Relaxed structures: CdGeO3

Films of CdGeO3 with (11-20) faces were cut to different thicknesses. Each has the bulk's composition, and bare surfaces. Indices refer to the conventional cell of the ordered crystal (R-3c). The in-plane lattice was held at the bulk's, and all atoms relaxed.

CdGeO3 (R-3c), relaxed in LDA (CP2K):
{"group": "R-3c", "cell": {"a": 5.231, "c": 12.798}, "sites": [["Cd", "6a", 0, 0, 0.25], ["Ge", "6b", 0, 0, 0], ["O", "18e", 0, 0.414, 0.25]]}

The (11-20) surface of CdGeO3 (R-3c), 5.3 Å film, relaxed in r2SCAN (VASP):
20
Lattice="7.4612 -0.0008 0 -0.0009 5.2764 0 0 0 17.8256" pbc="T T F"
O 1.22 2.616 6.665
O 4.748 4.771 6.665
Cd 6.714 3.693 6.961
O 6.715 1.055 7.246
Cd 2.984 3.693 7.415
Ge 4.941 0.826 7.851
Ge 1.028 1.284 7.851
O 2.984 1.055 8.003
O 5.094 2.628 8.351
O 0.874 4.758 8.351
O 0.875 2.12 9.474
O 5.093 5.266 9.474
O 2.984 3.693 9.822
Ge 4.94 3.464 9.975
Ge 1.028 3.922 9.975
Cd 2.984 1.055 10.41
O 6.714 3.693 10.579
Cd 6.715 1.055 10.865
O 4.748 2.133 11.161
O 1.22 5.254 11.161

The (11-20) surface of CdGeO3 (R-3c), 5.3 Å film, relaxed in PBEsol (Quantum ESPRESSO):
20
Lattice="7.4615 -0.0025 0 -0.002 5.2775 0 0 0 17.8256" pbc="T T F"
O 1.224 2.638 6.668
O 4.742 4.748 6.668
Cd 6.714 3.692 6.963
O 6.715 1.053 7.197
Cd 2.983 3.693 7.445
Ge 4.953 0.813 7.847
Ge 1.016 1.296 7.847
O 2.984 1.054 8.015
O 5.117 2.625 8.345
O 0.85 4.761 8.345
O 0.851 2.122 9.481
O 5.116 5.264 9.481
O 2.983 3.693 9.811
Ge 4.952 3.452 9.979
Ge 1.015 3.935 9.979
Cd 2.984 1.054 10.381
O 6.714 3.692 10.629
Cd 6.715 1.053 10.862
O 1.225 -0.001 11.158
O 4.743 2.11 11.158

The (11-20) surface of CdGeO3 (R-3c), 5.3 Å film, relaxed in LDA (CP2K):
20
Lattice="7.3951 0.0036 0 0.0023 5.2274 0 0 0 17.8256" pbc="T T F"
O 1.212 2.592 6.696
O 4.707 4.729 6.696
Cd 6.657 3.662 6.966
O 6.656 1.049 7.24
Cd 2.96 3.661 7.431
Ge 4.91 0.817 7.866
Ge 1.007 1.277 7.866
O 2.958 1.047 8.036
O 5.067 2.611 8.35
O 0.852 4.71 8.35
O 0.851 2.097 9.476
O 5.068 5.225 9.476
O 2.96 3.661 9.79
Ge 4.911 3.431 9.959
Ge 1.009 3.891 9.959
Cd 2.958 1.047 10.395
O 6.657 3.662 10.586
Cd 6.656 1.049 10.859
O 4.706 2.116 11.13
O 1.213 5.206 11.13

The (11-20) surface of CdGeO3 (R-3c), 7.9 Å film, relaxed in r2SCAN (VASP):
30
Lattice="7.4612 -0.0008 0 -0.0009 5.2764 0 0 0 20.4651" pbc="T T F"
O 1.212 2.649 6.635
O 4.756 4.737 6.635
O 6.715 1.055 7.135
Cd 6.714 3.693 7.12
Cd 2.984 3.693 7.402
Ge 4.953 0.871 7.728
Ge 1.016 1.239 7.728
O 2.984 1.055 7.824
O 5.14 2.596 8.516
O 0.827 4.79 8.516
O 5.104 0.008 9.334
O 0.864 2.102 9.334
O 2.984 3.693 9.767
Cd 2.984 1.055 10.073
Ge 1.119 3.693 10.233
Ge 4.849 3.693 10.233
Cd 6.715 1.055 10.392
O 6.714 3.693 10.698
O 1.374 0.008 11.131
O 4.595 2.102 11.131
O 1.41 2.597 11.949
O 4.558 4.79 11.949
O 6.715 1.055 12.641
Ge 1.222 0.871 12.737
Ge 4.747 1.239 12.737
Cd 6.714 3.693 13.063
O 2.984 1.055 13.33
Cd 2.984 3.693 13.345
O 4.943 2.649 13.83
O 1.025 4.737 13.83

The (11-20) surface of CdGeO3 (R-3c), 7.9 Å film, relaxed in PBEsol (Quantum ESPRESSO):
30
Lattice="7.4615 -0.0025 0 -0.002 5.2775 0 0 0 20.4651" pbc="T T F"
O 1.212 2.668 6.642
O 4.754 4.718 6.642
O 6.715 1.053 7.079
Cd 6.714 3.692 7.133
Cd 2.983 3.693 7.402
Ge 4.968 0.865 7.726
Ge 1 1.244 7.726
O 2.984 1.054 7.827
O 5.169 2.598 8.512
O 0.797 4.788 8.512
O 5.13 0.017 9.346
O 0.839 2.092 9.346
O 2.983 3.693 9.731
Cd 2.984 1.054 10.048
Ge 1.118 3.694 10.233
Ge 4.849 3.693 10.233
Cd 6.715 1.053 10.417
O 6.714 3.692 10.734
O 1.399 0.018 11.119
O 4.57 2.091 11.119
O 1.438 2.599 11.953
O 4.528 4.787 11.953
O 6.715 1.053 12.638
Ge 1.238 0.866 12.739
Ge 4.731 1.243 12.739
Cd 6.714 3.692 13.063
Cd 2.983 3.693 13.332
O 2.984 1.054 13.386
O 4.943 2.667 13.823
O 1.023 4.719 13.823

The (11-20) surface of CdGeO3 (R-3c), 7.9 Å film, relaxed in LDA (CP2K):
30
Lattice="7.3951 0.0036 0 0.0023 5.2274 0 0 0 20.4651" pbc="T T F"
O 1.202 2.627 6.677
O 4.717 4.694 6.677
O 6.656 1.049 7.134
Cd 6.657 3.662 7.146
Cd 2.96 3.661 7.417
Ge 4.926 0.861 7.755
Ge 0.991 1.233 7.755
O 2.958 1.047 7.859
O 5.122 2.58 8.527
O 0.797 4.741 8.527
O 5.076 0.019 9.352
O 0.841 2.075 9.352
O 2.96 3.661 9.738
Cd 2.958 1.047 10.061
Ge 1.111 3.66 10.233
Ge 4.808 3.662 10.233
Cd 6.656 1.049 10.404
O 6.657 3.662 10.728
O 1.378 0.017 11.113
O 4.539 2.077 11.113
O 1.425 2.578 11.938
O 4.495 4.743 11.938
O 6.656 1.049 12.606
Ge 1.228 0.859 12.71
Ge 4.689 1.235 12.71
Cd 6.657 3.662 13.048
O 2.958 1.047 13.331
Cd 2.96 3.661 13.32
O 4.899 2.629 13.788
O 1.02 4.692 13.788

The (11-20) surface of CdGeO3 (R-3c), 10.6 Å film, relaxed in r2SCAN (VASP) (doubtful: the cells may differ in a second way, such as a distortion that only some of them made, so their differences needn't come from the stated change):
40
Lattice="7.4612 -0.0008 0 -0.0009 5.2764 0 0 0 23.1045" pbc="T T F"
O 1.212 2.608 6.435
O 4.756 4.779 6.435
Cd 6.714 3.693 6.753
O 6.715 1.055 7.011
Cd 2.984 3.693 7.095
Ge 4.929 0.852 7.613
Ge 1.039 1.258 7.613
O 2.984 1.055 7.751
O 5.128 2.642 8.156
O 0.839 4.745 8.156
O 5.085 0.063 9.253
O 0.884 2.047 9.253
O 2.984 3.693 9.418
Ge 4.863 3.552 9.728
Ge 1.104 3.835 9.728
Cd 2.984 1.055 10.302
O 6.714 3.693 10.292
Cd 6.715 1.055 10.569
O 4.623 2.342 11.015
O 1.345 5.045 11.015
O 1.345 2.406 12.09
O 4.623 4.98 12.09
Cd 6.714 3.693 12.535
O 6.715 1.055 12.812
Cd 2.984 3.693 12.802
Ge 4.864 0.913 13.376
Ge 1.105 1.196 13.376
O 2.984 1.055 13.687
O 5.084 2.701 13.851
O 0.884 4.685 13.851
O 5.129 0.003 14.949
O 0.84 2.106 14.949
O 2.984 3.693 15.354
Ge 4.929 3.49 15.492
Ge 1.039 3.897 15.492
Cd 2.984 1.055 16.009
O 6.714 3.693 16.093
Cd 6.715 1.055 16.352
O 4.756 2.14 16.67
O 1.211 5.246 16.67

The (11-20) surface of CdGeO3 (R-3c), 10.6 Å film, relaxed in PBEsol (Quantum ESPRESSO) (doubtful: the cells may differ in a second way, such as a distortion that only some of them made, so their differences needn't come from the stated change):
40
Lattice="7.4615 -0.0025 0 -0.002 5.2775 0 0 0 23.1045" pbc="T T F"
O 1.215 2.627 6.45
O 4.751 4.76 6.45
Cd 6.714 3.692 6.784
O 6.715 1.053 6.981
Cd 2.983 3.693 7.122
Ge 4.938 0.843 7.623
Ge 1.03 1.266 7.623
O 2.984 1.054 7.782
O 5.151 2.64 8.173
O 0.816 4.746 8.173
O 5.102 0.061 9.272
O 0.866 2.048 9.272
O 2.983 3.693 9.414
Ge 4.861 3.544 9.759
Ge 1.105 3.843 9.759
Cd 2.984 1.054 10.267
O 6.714 3.692 10.34
Cd 6.715 1.053 10.554
O 4.608 2.304 11.023
O 1.359 5.082 11.023
O 1.36 2.444 12.082
O 4.607 4.943 12.082
Cd 6.714 3.692 12.551
O 6.715 1.053 12.764
Cd 2.983 3.693 12.837
Ge 4.862 0.905 13.346
Ge 1.106 1.204 13.346
O 2.984 1.054 13.69
O 5.101 2.7 13.832
O 0.865 4.687 13.832
O 5.152 0.002 14.932
O 0.817 2.107 14.932
O 2.983 3.693 15.323
Ge 4.937 3.481 15.481
Ge 1.029 3.905 15.481
Cd 2.984 1.054 15.982
O 6.714 3.692 16.123
Cd 6.715 1.053 16.321
O 4.752 2.121 16.654
O 1.214 5.265 16.654

The (11-20) surface of CdGeO3 (R-3c), 10.6 Å film, relaxed in LDA (CP2K) (doubtful: the cells may differ in a second way, such as a distortion that only some of them made, so their differences needn't come from the stated change):
40
Lattice="7.3951 0.0036 0 0.0023 5.2274 0 0 0 23.1045" pbc="T T F"
O 1.204 2.58 6.499
O 4.716 4.741 6.499
Cd 6.657 3.662 6.799
O 6.656 1.049 7.045
Cd 2.96 3.661 7.125
Ge 4.894 0.845 7.666
Ge 1.023 1.249 7.666
O 2.958 1.047 7.825
O 5.104 2.626 8.192
O 0.816 4.695 8.192
O 5.049 0.073 9.294
O 0.868 2.02 9.294
O 2.96 3.661 9.405
Ge 4.817 3.518 9.749
Ge 1.102 3.803 9.749
Cd 2.958 1.047 10.319
O 6.657 3.662 10.329
Cd 6.656 1.049 10.579
O 4.567 2.327 11.021
O 1.353 4.994 11.021
O 1.351 2.381 12.083
O 4.568 4.941 12.083
Cd 6.657 3.662 12.526
O 6.656 1.049 12.776
Cd 2.96 3.661 12.786
Ge 4.816 0.904 13.356
Ge 1.101 1.189 13.356
O 2.958 1.047 13.7
O 5.05 2.687 13.81
O 0.869 4.634 13.81
O 5.103 0.012 14.913
O 0.814 2.081 14.913
O 2.96 3.661 15.279
Ge 4.895 3.459 15.438
Ge 1.025 3.862 15.438
Cd 2.958 1.047 15.98
O 6.657 3.662 16.059
Cd 6.656 1.049 16.306
O 4.715 2.128 16.605
O 1.205 5.194 16.605
